Relaxed structures: MnAl

In MnAl, one Al atom in 16 was replaced by Co or As. All runs used one cell of 32 atoms, in which the atoms and the lattice relaxed.

Co substituting for Al in MnAl (Pm-3m), 1 in 16, spin-polarized, relaxed in r2SCAN:
{"group": "Fm-3m", "cell": {"a": 12.119}, "sites": [["Al", "4b", 0, 0, 0.5], ["Al", "8c", 0.25, 0.25, 0.25], ["Al", "24d", 0, 0.25, 0.25], ["Al", "24e", 0, 0, 0.2484], ["Co", "4a", 0, 0, 0], ["Mn", "32f", 0.1243, 0.1243, 0.1243], ["Mn", "32f", 0.1243, 0.1243, 0.3757]]}

Co substituting for Al in MnAl (Pm-3m), 1 in 16, spin-polarized, relaxed in PBEsol:
{"group": "Fm-3m", "cell": {"a": 11.637}, "sites": [["Al", "4b", 0, 0, 0.5], ["Al", "8c", 0.25, 0.25, 0.25], ["Al", "24d", 0, 0.25, 0.25], ["Al", "24e", 0, 0, 0.2505], ["Co", "4a", 0, 0, 0], ["Mn", "32f", 0.1237, 0.1237, 0.1237], ["Mn", "32f", 0.1248, 0.1248, 0.3752]]}

Co substituting for Al in MnAl (Pm-3m), 1 in 16, spin-polarized, relaxed in r2SCAN+rVV10:
{"group": "Fm-3m", "cell": {"a": 12.08}, "sites": [["Al", "4b", 0, 0, 0.5], ["Al", "8c", 0.25, 0.25, 0.25], ["Al", "24d", 0, 0.25, 0.25], ["Al", "24e", 0, 0, 0.2484], ["Co", "4a", 0, 0, 0], ["Mn", "32f", 0.1243, 0.1243, 0.1243], ["Mn", "32f", 0.1244, 0.1244, 0.3756]]}

As substituting for Al in MnAl (Pm-3m), 1 in 16, spin-polarized, relaxed in r2SCAN:
{"group": "Fm-3m", "cell": {"a": 12.134}, "sites": [["Al", "4b", 0, 0, 0.5], ["Al", "8c", 0.25, 0.25, 0.25], ["Al", "24d", 0, 0.25, 0.25], ["Al", "24e", 0, 0, 0.2556], ["As", "4a", 0, 0, 0], ["Mn", "32f", 0.1241, 0.1241, 0.1241], ["Mn", "32f", 0.1255, 0.1255, 0.3745]]}

As substituting for Al in MnAl (Pm-3m), 1 in 16, spin-polarized, relaxed in PBEsol:
{"group": "Fm-3m", "cell": {"a": 11.632}, "sites": [["Al", "4b", 0, 0, 0.5], ["Al", "8c", 0.25, 0.25, 0.25], ["Al", "24d", 0, 0.25, 0.25], ["Al", "24e", 0, 0, 0.2558], ["As", "4a", 0, 0, 0], ["Mn", "32f", 0.1211, 0.1211, 0.1211], ["Mn", "32f", 0.1252, 0.1252, 0.3748]]}

As substituting for Al in MnAl (Pm-3m), 1 in 16, spin-polarized, relaxed in r2SCAN+rVV10:
{"group": "Fm-3m", "cell": {"a": 12.099}, "sites": [["Al", "4b", 0, 0, 0.5], ["Al", "8c", 0.25, 0.25, 0.25], ["Al", "24d", 0, 0.25, 0.25], ["Al", "24e", 0, 0, 0.2554], ["As", "4a", 0, 0, 0], ["Mn", "32f", 0.1241, 0.1241, 0.1241], ["Mn", "32f", 0.1254, 0.1254, 0.3746]]}
